Relaxed structures: Be3CdZn3S7

One point defect at a time was put into Be3CdZn3S7: Zn-on-Be antisite (site 1 of 3); Zn vacancy (site 2 of 3); Li interstitial. The perfect cell has 42 atoms. Its lattice was held, and the atoms relaxed.

A neutral Zn-on-Be antisite (site 1 of 3) in Be3CdZn3S7 (R3m), 42-atom cell, relaxed in r2SCAN:
42
Lattice="0 -6.39 0 5.5339 -3.195 0 1.8446 1.065 21.4668" pbc="T T T"
S 1.845 -5.325 0.702
S 5.534 -5.325 0.702
S 3.689 -2.13 0.723
Cd 1.846 -5.325 3.19
Cd 5.534 -5.324 3.19
Cd 3.689 -2.13 3.211
S 5.539 -7.452 4.414
S 3.69 -4.265 4.417
S 1.84 -1.062 4.417
Be 5.536 -7.454 6.486
Be 3.689 -4.262 6.488
Be 1.843 -1.064 6.488
S 3.692 -6.392 7.12
S 1.843 -3.196 7.12
S 5.533 -3.192 7.12
Be 3.687 -6.389 9.207
Be 1.847 -3.193 9.207
Be 5.534 -3.197 9.207
S 1.855 -5.331 9.844
S 5.534 -5.313 9.844
S 3.679 -2.136 9.844
Zn 1.873 -5.341 12.154
Zn 5.534 -5.292 12.154
Zn 3.661 -2.146 12.154
S 5.534 -7.455 12.898
S 3.689 -4.26 13.068
S 1.844 -1.065 13.068
Zn 5.534 -7.455 15.183
Be 3.689 -4.26 15.162
Be 1.845 -1.065 15.162
S 3.563 -6.317 15.845
S 5.534 -3.341 15.845
S 1.971 -3.122 15.845
Zn 3.667 -6.377 18.15
Zn 1.867 -3.182 18.15
Zn 5.534 -3.221 18.15
S 1.827 -5.315 19.013
S 5.534 -5.345 19.013
S 3.707 -2.12 19.013
Zn 1.838 -5.321 21.312
Zn 5.534 -5.333 21.312
Zn 3.695 -2.127 21.312

A neutral Zn-on-Be antisite (site 1 of 3) in Be3CdZn3S7 (R3m), 42-atom cell, relaxed in PBEsol:
42
Lattice="0 -6.3466 0 5.4964 -3.1733 0 1.8321 1.0578 21.3165" pbc="T T T"
S 1.833 -5.289 0.705
S 5.497 -5.288 0.705
S 3.664 -2.115 0.728
Cd 1.832 -5.29 3.169
Cd 5.496 -5.288 3.169
Cd 3.663 -2.117 3.192
S 5.501 -7.402 4.385
S 3.663 -4.238 4.388
S 1.826 -1.055 4.388
Be 5.497 -7.404 6.445
Be 3.664 -4.233 6.449
Be 1.83 -1.057 6.449
S 3.666 -6.349 7.065
S 1.83 -3.175 7.065
S 5.495 -3.17 7.065
Be 3.663 -6.347 9.145
Be 1.833 -3.173 9.145
Be 5.496 -3.174 9.145
S 1.842 -5.295 9.764
S 5.496 -5.277 9.764
S 3.654 -2.122 9.765
Zn 1.862 -5.306 12.062
Zn 5.496 -5.255 12.062
Zn 3.635 -2.133 12.063
S 5.497 -7.404 12.803
S 3.664 -4.231 12.975
S 1.832 -1.058 12.975
Zn 5.497 -7.404 15.077
Be 3.665 -4.231 15.059
Be 1.833 -1.057 15.059
S 3.538 -6.273 15.729
S 5.497 -3.319 15.729
S 1.959 -3.1 15.729
Zn 3.643 -6.333 18.022
Zn 1.855 -3.16 18.022
Zn 5.497 -3.199 18.022
S 1.815 -5.278 18.882
S 5.497 -5.309 18.882
S 3.683 -2.105 18.882
Zn 1.826 -5.285 21.168
Zn 5.497 -5.297 21.168
Zn 3.671 -2.111 21.168

A neutral Zn vacancy (site 2 of 3) in Be3CdZn3S7 (R3m), 42-atom cell, spin-polarized, relaxed in r2SCAN:
41
Lattice="0 -6.39 0 5.5339 -3.195 0 1.8446 1.065 21.4668" pbc="T T T"
S 1.842 -5.327 0.664
S 5.538 -5.327 0.663
S 3.69 -2.125 0.663
Cd 1.844 -5.326 3.141
Cd 5.536 -5.326 3.14
Cd 3.69 -2.128 3.14
S 5.534 -7.455 4.411
S 3.69 -4.26 4.407
S 1.845 -1.065 4.411
Be 5.534 -7.455 6.498
Be 3.689 -4.26 6.496
Be 1.845 -1.065 6.498
S 3.689 -6.39 7.146
S 1.845 -3.195 7.146
S 5.534 -3.195 7.148
Be 3.689 -6.39 9.251
Be 1.845 -3.195 9.251
Be 5.534 -3.195 9.252
S 1.846 -5.324 9.899
S 5.534 -5.327 9.899
S 3.688 -2.129 9.899
Zn 1.841 -5.327 12.231
Zn 5.533 -5.322 12.231
Zn 3.692 -2.132 12.231
S 5.533 -7.456 13.096
S 3.69 -4.26 13.096
S 1.843 -1.065 13.096
Be 5.533 -7.446 15.22
Be 3.68 -4.265 15.22
Be 1.853 -1.07 15.22
S 5.533 -3.195 15.72
S 3.689 -6.39 15.833
S 1.844 -3.195 15.833
Zn 3.689 -6.39 18.2
Zn 1.845 -3.195 18.2
S 1.741 -5.385 18.926
S 5.534 -5.206 18.925
S 3.793 -2.19 18.925
Zn 1.841 -5.327 21.191
Zn 5.534 -5.319 21.191
Zn 3.694 -2.133 21.191

A neutral Zn vacancy (site 2 of 3) in Be3CdZn3S7 (R3m), 42-atom cell, spin-polarized, relaxed in PBEsol:
41
Lattice="0 -6.3466 0 5.4964 -3.1733 0 1.8321 1.0578 21.3165" pbc="T T T"
S 1.83 -5.29 0.66
S 5.501 -5.291 0.66
S 3.665 -2.111 0.66
Cd 1.83 -5.29 3.115
Cd 5.499 -5.29 3.115
Cd 3.664 -2.113 3.115
S 5.496 -7.405 4.378
S 3.665 -4.231 4.374
S 1.832 -1.058 4.378
Be 5.496 -7.404 6.461
Be 3.663 -4.232 6.458
Be 1.832 -1.058 6.461
S 3.664 -6.347 7.09
S 1.832 -3.174 7.09
S 5.495 -3.174 7.091
Be 3.664 -6.347 9.194
Be 1.832 -3.174 9.194
Be 5.495 -3.174 9.195
S 1.832 -5.289 9.822
S 5.496 -5.29 9.822
S 3.663 -2.115 9.822
Zn 1.827 -5.292 12.149
Zn 5.496 -5.284 12.148
Zn 3.668 -2.118 12.148
S 5.496 -7.404 13.007
S 3.663 -4.232 13.006
S 1.833 -1.059 13.007
Be 5.496 -7.424 15.126
Be 3.681 -4.221 15.126
Be 1.815 -1.048 15.126
S 5.496 -3.174 15.649
S 3.664 -6.347 15.715
S 1.832 -3.174 15.715
Zn 3.665 -6.346 18.059
Zn 1.833 -3.173 18.059
S 1.702 -5.364 18.784
S 5.498 -5.138 18.783
S 3.796 -2.19 18.783
Zn 1.83 -5.29 21.038
Zn 5.497 -5.285 21.037
Zn 3.668 -2.117 21.037

A neutral Li interstitial in Be3CdZn3S7 (R3m), 42-atom cell, spin-polarized, relaxed in r2SCAN:
43
Lattice="0 -6.39 0 5.5339 -3.195 0 1.8446 1.065 21.4668" pbc="T T T"
S 1.792 -5.328 0.405
S 5.493 -5.32 0.617
S 3.65 -2.127 0.617
Cd 1.909 -5.26 2.894
Cd 5.515 -5.325 3.149
Cd 3.656 -2.105 3.149
S 5.548 -7.465 4.471
S 3.698 -4.227 4.516
S 1.819 -1.007 4.471
Li 1.858 -5.289 5.563
Be 5.402 -7.361 6.516
Be 1.836 -1.185 6.516
Be 3.825 -4.154 6.554
S 3.661 -6.345 7.197
S 1.845 -3.201 7.197
S 5.572 -3.145 7.21
Be 3.68 -6.359 9.291
Be 1.843 -3.177 9.291
Be 5.546 -3.16 9.299
S 1.845 -5.297 9.907
S 5.533 -5.299 9.888
S 3.687 -2.103 9.888
Zn 1.833 -5.304 12.219
Zn 5.523 -5.305 12.203
Zn 3.677 -2.108 12.203
S 5.52 -7.433 13.031
S 3.68 -4.238 13.027
S 1.832 -1.047 13.031
Be 5.516 -7.436 15.113
Be 3.674 -4.241 15.107
Be 1.828 -1.049 15.113
S 3.671 -6.37 15.711
S 1.829 -3.18 15.711
S 5.512 -3.18 15.709
Zn 3.662 -6.37 18.026
Zn 1.824 -3.187 18.026
Zn 5.494 -3.191 18.023
S 1.801 -5.323 18.851
S 5.517 -5.321 18.862
S 3.66 -2.106 18.862
Zn 5.528 -5.342 21.17
Zn 7.293 -2.152 21.157
Zn 3.648 -2.086 21.17

A neutral Li interstitial in Be3CdZn3S7 (R3m), 42-atom cell, spin-polarized, relaxed in PBEsol:
43
Lattice="0 -6.3466 0 5.4964 -3.1733 0 1.8321 1.0578 21.3165" pbc="T T T"
S 1.817 -5.27 0.48
S 5.482 -5.27 0.633
S 3.65 -2.096 0.633
Cd 1.823 -5.267 2.921
Cd 5.483 -5.271 3.129
Cd 3.649 -2.095 3.129
S 5.501 -7.396 4.429
S 3.636 -4.22 4.431
S 1.818 -1.017 4.429
Li 1.82 -5.268 5.552
Be 5.366 -7.318 6.488
Be 3.769 -4.143 6.49
Be 1.818 -1.173 6.488
S 3.616 -6.307 7.127
S 1.818 -3.194 7.127
S 5.518 -3.134 7.128
Be 3.64 -6.322 9.219
Be 1.818 -3.166 9.219
Be 5.492 -3.148 9.22
S 1.817 -5.27 9.814
S 5.482 -5.27 9.792
S 3.649 -2.096 9.792
Zn 1.818 -5.27 12.113
Zn 5.483 -5.27 12.094
Zn 3.651 -2.095 12.094
S 5.48 -7.383 12.935
S 3.653 -4.21 12.932
S 1.818 -1.041 12.935
Be 5.481 -7.384 15.006
Be 3.651 -4.211 15.002
Be 1.818 -1.04 15.006
S 3.649 -6.325 15.599
S 1.82 -3.156 15.599
S 5.481 -3.155 15.599
Zn 3.651 -6.321 17.9
Zn 1.824 -3.157 17.9
Zn 5.478 -3.157 17.899
S 1.811 -5.274 18.747
S 5.491 -5.274 18.747
S 3.651 -2.087 18.747
Zn 5.515 -5.289 21.037
Zn 3.65 -2.058 21.037
Zn 7.281 -2.116 21.037
